Relaxed structures: Sn2SiGeSe8

Biaxial strain was applied to a sheet of Sn2SiGeSe8 in its plane. Positive strain is tensile. Only the atoms relaxed in the strained cells.

A sheet of Sn2SiGeSe8, +1.2% biaxial strain in its plane, relaxed in PBE (VASP):
12
Lattice="0 -7.539 0 6.5387 3.7695 0 0 0 16.1103" pbc="T T F"
Se 5.34 -1.885 6.503
Se 5.281 1.885 6.522
Se 2.293 -3.855 6.553
Se 2.293 0.085 6.553
Sn 0 -3.769 8.055
Ge 3.269 -1.885 8.055
Sn 0 0 8.055
Si 3.269 1.885 8.055
Se 1.257 -5.654 9.588
Se 4.245 -3.855 9.557
Se 1.199 -1.885 9.607
Se 4.245 0.085 9.557

A sheet of Sn2SiGeSe8, +2.4% biaxial strain in its plane, relaxed in PBE (VASP):
12
Lattice="0 -7.6284 0 6.6162 3.8142 0 0 0 16.1103" pbc="T T F"
Se 5.401 -1.907 6.52
Se 5.346 1.907 6.536
Se 2.321 -3.902 6.563
Se 2.321 0.088 6.563
Sn 0 -3.814 8.055
Ge 3.308 -1.907 8.055
Sn 0 0 8.055
Si 3.308 1.907 8.055
Se 4.295 -3.902 9.547
Se 4.295 0.088 9.547
Se 1.271 -5.721 9.574
Se 1.215 -1.907 9.591

A sheet of Sn2SiGeSe8, +4.8% biaxial strain in its plane, relaxed in PBE (VASP):
12
Lattice="0 -7.8072 0 6.7713 3.9036 0 0 0 16.1103" pbc="T T F"
Se 2.375 -3.997 6.584
Se 5.523 -1.952 6.555
Se 2.375 0.093 6.584
Se 5.475 1.952 6.563
Sn 0 -3.904 8.055
Ge 3.386 -1.952 8.055
Sn 0 0 8.055
Si 3.386 1.952 8.055
Se 1.296 -5.855 9.547
Se 4.396 -3.997 9.526
Se 4.396 0.093 9.526
Se 1.248 -1.952 9.556
